Computed properties of PtNi3Ge2 (P3m1)

The starting structure is that of Ni2Ge (P6_3/mmc), with 1/4 of the Ni replaced by Pt in one ordered arrangement.

PBEsol: plane-wave DFT (GPAW), gave the structure
PET-OMat-S: machine-learned potential, relaxed for itself

Computing times, on virtual CPUs of a shared Intel Xeon server
Method | k-points | One run
PBEsol (GPAW) | 9×9×3 | 3.4 min on 8 CPUs
r2SCAN (VASP) | 9×9×3 | not given
PET-OMat-S | n/a | under 1 s on 1 CPU
One run is the wall time to compute the 12-atom cell from scratch, at fixed geometry with those k-points, plus any analysis of its bands, orbitals and charges, which differs between methods.

The properties listed below are for a state with no moment on Ni. The density of states is a broadened average over interpolated bands, and can be 20% or more from the value at the Fermi level itself.

Trigonal, P3m1 (No. 156), with a = 3.987 Å, c = 11.033 Å
Ni 1a (0, 0, 0.1234), 1c (2/3, 1/3, 0.3379), 1b (1/3, 2/3, 0.0037), 1b (1/3, 2/3, 0.2286), 1c (2/3, 1/3, 0.8934), 1b (1/3, 2/3, 0.7692)
Ge 1a (0, 0, 0.3646), 1c (2/3, 1/3, 0.1215), 1a (0, 0, 0.8990), 1c (2/3, 1/3, 0.6788)
Pt 1a (0, 0, 0.6113), 1b (1/3, 2/3, 0.4685)

Property | PBEsol | PET-OMat-S
Formation energy (eV/atom) | −0.319 | −0.269
Volume per atom (Å³) | 12.66 | 13.12
Bulk modulus (GPa) | n/a | 159
Density of states within 0.4 eV of E_F (states/eV per atom) | 0.53 | n/a

It has no band gap in PBEsol, and the states at the Fermi level are mainly Ni d.

At 0 K, PET-OMat-S finds no imaginary vibration in a supercell of 48 atoms.